Relaxed structures: TaSn2PtSe8

In TaSn2PtSe8, one Se atom in 32 (site 5 of 8) was replaced by P or S. All runs used one cell of 48 atoms, in which the atoms and the lattice relaxed.

P substituting for Se (site 5 of 8) in TaSn2PtSe8 (P3m1), 1 in 32, relaxed in r2SCAN+rVV10:
{"group": "P3m1", "cell": {"a": 7.434, "c": 24.03}, "sites": [["P", "1a", 0, 0, 0.6989], ["Pt", "1c", "2/3", "1/3", 0.7432], ["Pt", "3d", 0.1648, 0.3296, 0.7424], ["Se", "1a", 0, 0, 0.1879], ["Se", "1a", 0, 0, 0.4478], ["Se", "1a", 0, 0, 0.9221], ["Se", "1b", "1/3", "2/3", 0.0563], ["Se", "1b", "1/3", "2/3", 0.3221], ["Se", "1b", "1/3", "2/3", 0.575], ["Se", "1b", "1/3", "2/3", 0.8008], ["Se", "3d", 0, 0.5, 0.1878], ["Se", "3d", 0.0002, 0.5001, 0.6894], ["Se", "3d", 0.3307, 0.1653, 0.5756], ["Se", "3d", 0.3318, 0.1659, 0.797], ["Se", "3d", 0.332, 0.166, 0.0567], ["Se", "3d", 0.3334, 0.1667, 0.322], ["Se", "3d", 0.5007, 0.0014, 0.4476], ["Se", "3d", 0.5007, 0.0014, 0.9224], ["Sn", "1c", "2/3", "1/3", 0.2548], ["Sn", "1c", "2/3", "1/3", 0.9901], ["Sn", "3d", 0.1667, 0.3333, 0.9893], ["Sn", "3d", 0.1667, 0.3333, 0.2549], ["Ta", "1c", "2/3", "1/3", 0.5129], ["Ta", "3d", 0.1675, 0.3351, 0.511]]}

P substituting for Se (site 5 of 8) in TaSn2PtSe8 (P3m1), 1 in 32, relaxed in rVV10:
{"group": "P3m1", "cell": {"a": 7.608, "c": 23.633}, "sites": [["P", "1a", 0, 0, 0.7007], ["Pt", "1c", "2/3", "1/3", 0.7459], ["Pt", "3d", 0.1644, 0.3289, 0.7451], ["Se", "1a", 0, 0, 0.1836], ["Se", "1a", 0, 0, 0.4465], ["Se", "1a", 0, 0, 0.9178], ["Se", "1b", "1/3", "2/3", 0.0577], ["Se", "1b", "1/3", "2/3", 0.3233], ["Se", "1b", "1/3", "2/3", 0.5767], ["Se", "1b", "1/3", "2/3", 0.8052], ["Se", "3d", 0.0001, 0.5, 0.1834], ["Se", "3d", 0.0006, 0.5003, 0.6904], ["Se", "3d", 0.3308, 0.1654, 0.5771], ["Se", "3d", 0.3309, 0.1655, 0.0584], ["Se", "3d", 0.3321, 0.166, 0.8016], ["Se", "3d", 0.3337, 0.1668, 0.3233], ["Se", "3d", 0.5007, 0.0014, 0.446], ["Se", "3d", 0.5013, 0.0026, 0.9182], ["Sn", "1c", "2/3", "1/3", 0.2532], ["Sn", "1c", "2/3", "1/3", 0.9897], ["Sn", "3d", 0.1667, 0.3333, 0.2533], ["Sn", "3d", 0.1667, 0.3334, 0.988], ["Ta", "1c", "2/3", "1/3", 0.5129], ["Ta", "3d", 0.1682, 0.3364, 0.5107]]}

S substituting for Se (site 5 of 8) in TaSn2PtSe8 (P3m1), 1 in 32, relaxed in r2SCAN+rVV10:
{"group": "P3m1", "cell": {"a": 7.419, "c": 24.212}, "sites": [["Pt", "1c", "2/3", "1/3", 0.7459], ["Pt", "3d", 0.1649, 0.3297, 0.7454], ["S", "1a", 0, 0, 0.6973], ["Se", "1a", 0, 0, 0.1874], ["Se", "1a", 0, 0, 0.4459], ["Se", "1a", 0, 0, 0.9237], ["Se", "1b", "1/3", "2/3", 0.0571], ["Se", "1b", "1/3", "2/3", 0.3208], ["Se", "1b", "1/3", "2/3", 0.5729], ["Se", "1b", "1/3", "2/3", 0.7974], ["Se", "3d", 0.0005, 0.5003, 0.9235], ["Se", "3d", 0.333, 0.1665, 0.5732], ["Se", "3d", 0.3333, 0.1667, 0.3208], ["Se", "3d", 0.3337, 0.1668, 0.057], ["Se", "3d", 0.3338, 0.1669, 0.8002], ["Se", "3d", 0.5, 0, 0.1874], ["Se", "3d", 0.5, 0, 0.4461], ["Se", "3d", 0.5006, 0.0012, 0.6916], ["Sn", "1c", "2/3", "1/3", 0.2541], ["Sn", "1c", "2/3", "1/3", 0.9902], ["Sn", "3d", 0.1667, 0.3333, 0.9905], ["Sn", "3d", 0.1667, 0.3333, 0.2541], ["Ta", "1c", "2/3", "1/3", 0.5096], ["Ta", "3d", 0.1664, 0.3327, 0.5096]]}

S substituting for Se (site 5 of 8) in TaSn2PtSe8 (P3m1), 1 in 32, relaxed in rVV10:
{"group": "P3m1", "cell": {"a": 7.587, "c": 23.849}, "sites": [["Pt", "1c", "2/3", "1/3", 0.7476], ["Pt", "3d", 0.1647, 0.3295, 0.747], ["S", "1a", 0, 0, 0.6976], ["Se", "1a", 0, 0, 0.1835], ["Se", "1a", 0, 0, 0.4446], ["Se", "1a", 0, 0, 0.9199], ["Se", "1b", "1/3", "2/3", 0.0589], ["Se", "1b", "1/3", "2/3", 0.3224], ["Se", "1b", "1/3", "2/3", 0.5747], ["Se", "1b", "1/3", "2/3", 0.8005], ["Se", "3d", 0.0002, 0.5001, 0.4451], ["Se", "3d", 0.0012, 0.5006, 0.9197], ["Se", "3d", 0.3333, 0.1666, 0.3224], ["Se", "3d", 0.3333, 0.1666, 0.5753], ["Se", "3d", 0.3338, 0.1669, 0.8036], ["Se", "3d", 0.3341, 0.1671, 0.0587], ["Se", "3d", 0.5, 0.0001, 0.1836], ["Se", "3d", 0.5007, 0.0014, 0.6915], ["Sn", "1c", "2/3", "1/3", 0.2529], ["Sn", "1c", "2/3", "1/3", 0.989], ["Sn", "3d", 0.1666, 0.3333, 0.9897], ["Sn", "3d", 0.1667, 0.3333, 0.2529], ["Ta", "1c", "2/3", "1/3", 0.5097], ["Ta", "3d", 0.1655, 0.3311, 0.5102]]}
